Relaxed structures: InN

Biaxial strain was applied to InN in the (0001) plane. Positive strain is tensile. The atoms and the rest of the lattice relaxed, so that the only stress is the imposed one.

InN (P63mc), +0.5% biaxial strain in the (0001) plane, relaxed in PBE (GPAW):
{"group": "P6_3mc", "cell": {"a": 3.591, "c": 5.755}, "sites": [["In", "2b", "1/3", "2/3", 0.5002], ["N", "2b", "1/3", "2/3", 0.1198]]}

InN (P63mc), +1% biaxial strain in the (0001) plane, relaxed in PBE (GPAW):
{"group": "P6_3mc", "cell": {"a": 3.609, "c": 5.734}, "sites": [["In", "2b", "1/3", "2/3", 0.5011], ["N", "2b", "1/3", "2/3", 0.1189]]}

InN (P63mc), +1.5% biaxial strain in the (0001) plane, relaxed in PBE (GPAW):
{"group": "P6_3mc", "cell": {"a": 3.626, "c": 5.712}, "sites": [["In", "2b", "1/3", "2/3", 0.502], ["N", "2b", "1/3", "2/3", 0.118]]}

InN (P63mc), +1.5% biaxial strain in the (0001) plane, other dimensions held, relaxed in PBE (GPAW):
{"group": "P6_3mc", "cell": {"a": 3.626, "c": 5.777}, "sites": [["In", "2b", "1/3", "2/3", 0.5008], ["N", "2b", "1/3", "2/3", 0.1192]]}
